Relaxed structures: Sc2InAl3N6

Biaxial strain was applied to Sc2InAl3N6 in the (001) plane. Positive strain is tensile. Indices refer to the conventional cell of the ordered crystal (Cm). The atoms and the rest of the lattice relaxed, so that the only stress is the imposed one.

Sc2InAl3N6 (Cm), relaxed in r2SCAN (VASP):
{"group": "Cm", "cell": {"a": 10.106, "b": 3.047, "c": 8.762, "beta": 115.21}, "sites": [["Al", "2a", 0.0044, 0, 0.5003], ["Al", "2a", 0.1629, 0.5, 0.8122], ["Al", "2a", 0.1657, 0.5, 0.3383], ["In", "2a", 0.3333, 0, 0.1686], ["N", "2a", 0.0116, 0, 0.7465], ["N", "2a", 0.0204, 0, 0.2767], ["N", "2a", 0.1565, 0.5, 0.578], ["N", "2a", 0.1583, 0.5, 0.0947], ["N", "2a", 0.3169, 0, 0.9033], ["N", "2a", 0.3359, 0, 0.4216], ["Sc", "2a", 0.0006, 0, 0.0005], ["Sc", "2a", 0.3335, 0, 0.6593]]}

Sc2InAl3N6 (Cm), relaxed in PBEsol (VASP):
{"group": "Cm", "cell": {"a": 10.071, "b": 3.048, "c": 8.684, "beta": 114.9}, "sites": [["Al", "2a", 0.0055, 0, 0.5031], ["Al", "2a", 0.1623, 0.5, 0.8199], ["Al", "2a", 0.1671, 0.5, 0.3406], ["In", "2a", 0.3341, 0, 0.1685], ["N", "2a", 0.0091, 0, 0.7454], ["N", "2a", 0.0218, 0, 0.2755], ["N", "2a", 0.1569, 0.5, 0.5789], ["N", "2a", 0.1579, 0.5, 0.0835], ["N", "2a", 0.3186, 0, 0.9039], ["N", "2a", 0.3344, 0, 0.42], ["Sc", "2a", 0.3323, 0, 0.6608], ["Sc", "2a", 0.4999, 0.5, 0]]}

Sc2InAl3N6 (Cm), -1.5% biaxial strain in the (001) plane, relaxed in r2SCAN (VASP):
{"group": "Cm", "cell": {"a": 9.954, "b": 3.001, "c": 8.897, "beta": 115.23}, "sites": [["Al", "2a", 0.0025, 0, 0.4967], ["Al", "2a", 0.1627, 0.5, 0.8078], ["Al", "2a", 0.1675, 0.5, 0.3374], ["In", "2a", 0.3344, 0, 0.1684], ["N", "2a", 0.0117, 0, 0.7493], ["N", "2a", 0.0206, 0, 0.2784], ["N", "2a", 0.1554, 0.5, 0.5785], ["N", "2a", 0.159, 0.5, 0.1016], ["N", "2a", 0.316, 0, 0.902], ["N", "2a", 0.3366, 0, 0.4232], ["Sc", "2a", 0.0001, 0, 0.9979], ["Sc", "2a", 0.3335, 0, 0.6587]]}

Sc2InAl3N6 (Cm), -1.5% biaxial strain in the (001) plane, relaxed in PBEsol (VASP):
{"group": "Cm", "cell": {"a": 9.919, "b": 3.002, "c": 8.789, "beta": 114.84}, "sites": [["Al", "2a", 0.0034, 0, 0.4999], ["Al", "2a", 0.1624, 0.5, 0.8152], ["Al", "2a", 0.1684, 0.5, 0.3393], ["In", "2a", 0.3351, 0, 0.1686], ["N", "2a", 0.0095, 0, 0.7475], ["N", "2a", 0.0217, 0, 0.2766], ["N", "2a", 0.1562, 0.5, 0.5787], ["N", "2a", 0.1585, 0.5, 0.0915], ["N", "2a", 0.3174, 0, 0.9026], ["N", "2a", 0.3357, 0, 0.4218], ["Sc", "2a", 0.3323, 0, 0.6601], ["Sc", "2a", 0.4994, 0.5, 0.9981]]}

Sc2InAl3N6 (Cm), -3% biaxial strain in the (001) plane, relaxed in r2SCAN (VASP):
{"group": "Cm", "cell": {"a": 9.8, "b": 2.955, "c": 9.106, "beta": 115.34}, "sites": [["Al", "2a", 0.001, 0, 0.4913], ["Al", "2a", 0.1623, 0.5, 0.8038], ["Al", "2a", 0.1698, 0.5, 0.3343], ["In", "2a", 0.3362, 0, 0.1668], ["N", "2a", 0.0113, 0, 0.7549], ["N", "2a", 0.0215, 0, 0.2826], ["N", "2a", 0.1538, 0.5, 0.5816], ["N", "2a", 0.1595, 0.5, 0.109], ["N", "2a", 0.3153, 0, 0.9014], ["N", "2a", 0.337, 0, 0.4251], ["Sc", "2a", 0.3328, 0, 0.6569], ["Sc", "2a", 0.4994, 0.5, 0.9922]]}

Sc2InAl3N6 (Cm), -3% biaxial strain in the (001) plane, relaxed in PBEsol (VASP):
{"group": "Cm", "cell": {"a": 9.764, "b": 2.957, "c": 8.966, "beta": 114.89}, "sites": [["Al", "2a", 0.0014, 0, 0.4948], ["Al", "2a", 0.1624, 0.5, 0.8086], ["Al", "2a", 0.17, 0.5, 0.337], ["In", "2a", 0.3362, 0, 0.1676], ["N", "2a", 0.0099, 0, 0.7518], ["N", "2a", 0.0216, 0, 0.2801], ["N", "2a", 0.1551, 0.5, 0.5801], ["N", "2a", 0.1589, 0.5, 0.1024], ["N", "2a", 0.3163, 0, 0.9013], ["N", "2a", 0.3366, 0, 0.424], ["Sc", "2a", 0.3324, 0, 0.6584], ["Sc", "2a", 0.4992, 0.5, 0.994]]}

Sc2InAl3N6 (Cm), -4.5% biaxial strain in the (001) plane, relaxed in r2SCAN (VASP):
{"group": "Cm", "cell": {"a": 9.655, "b": 2.91, "c": 9.501, "beta": 115.88}, "sites": [["Al", "2a", 0.1615, 0.5, 0.8004], ["Al", "2a", 0.1731, 0.5, 0.3273], ["Al", "2a", 0.4997, 0.5, 0.4845], ["In", "2a", 0.3391, 0, 0.1611], ["N", "2a", 0.0102, 0, 0.7633], ["N", "2a", 0.0235, 0, 0.2905], ["N", "2a", 0.1515, 0.5, 0.59], ["N", "2a", 0.1598, 0.5, 0.1165], ["N", "2a", 0.3148, 0, 0.903], ["N", "2a", 0.3369, 0, 0.4283], ["Sc", "2a", 0.331, 0, 0.6526], ["Sc", "2a", 0.4988, 0.5, 0.9824]]}

Sc2InAl3N6 (Cm), -4.5% biaxial strain in the (001) plane, relaxed in PBEsol (VASP):
{"group": "Cm", "cell": {"a": 9.616, "b": 2.911, "c": 9.307, "beta": 115.28}, "sites": [["Al", "2a", 0.1622, 0.5, 0.8031], ["Al", "2a", 0.1726, 0.5, 0.3313], ["Al", "2a", 0.4997, 0.5, 0.4879], ["In", "2a", 0.3384, 0, 0.1628], ["N", "2a", 0.0095, 0, 0.7596], ["N", "2a", 0.0226, 0, 0.2875], ["N", "2a", 0.1531, 0.5, 0.5865], ["N", "2a", 0.1589, 0.5, 0.1124], ["N", "2a", 0.3157, 0, 0.9017], ["N", "2a", 0.3367, 0, 0.4274], ["Sc", "2a", 0.3314, 0, 0.6547], ["Sc", "2a", 0.499, 0.5, 0.9849]]}

Sc2InAl3N6 (Cm), -4.5% biaxial strain in the (001) plane, other dimensions held, relaxed in r2SCAN (VASP):
{"group": "Cm", "cell": {"a": 9.651, "b": 2.91, "c": 8.694, "beta": 114.23}, "sites": [["Al", "2a", 0.0024, 0, 0.4992], ["Al", "2a", 0.1615, 0.5, 0.8168], ["Al", "2a", 0.1706, 0.5, 0.3412], ["In", "2a", 0.3375, 0, 0.1692], ["N", "2a", 0.0096, 0, 0.7478], ["N", "2a", 0.0235, 0, 0.2774], ["N", "2a", 0.1539, 0.5, 0.5776], ["N", "2a", 0.16, 0.5, 0.0898], ["N", "2a", 0.3154, 0, 0.9019], ["N", "2a", 0.3357, 0, 0.4215], ["Sc", "2a", 0.3312, 0, 0.6607], ["Sc", "2a", 0.4986, 0.5, 0.9969]]}

Sc2InAl3N6 (Cm), -4.5% biaxial strain in the (001) plane, other dimensions held, relaxed in PBEsol (VASP):
{"group": "Cm", "cell": {"a": 9.618, "b": 2.911, "c": 8.616, "beta": 113.91}, "sites": [["Al", "2a", 0.003, 0, 0.5015], ["Al", "2a", 0.1612, 0.5, 0.8224], ["Al", "2a", 0.1713, 0.5, 0.344], ["In", "2a", 0.3373, 0, 0.1693], ["N", "2a", 0.008, 0, 0.7466], ["N", "2a", 0.0243, 0, 0.2757], ["N", "2a", 0.1548, 0.5, 0.5776], ["N", "2a", 0.1594, 0.5, 0.0802], ["N", "2a", 0.317, 0, 0.9022], ["N", "2a", 0.3353, 0, 0.4208], ["Sc", "2a", 0.3309, 0, 0.6623], ["Sc", "2a", 0.4976, 0.5, 0.9975]]}
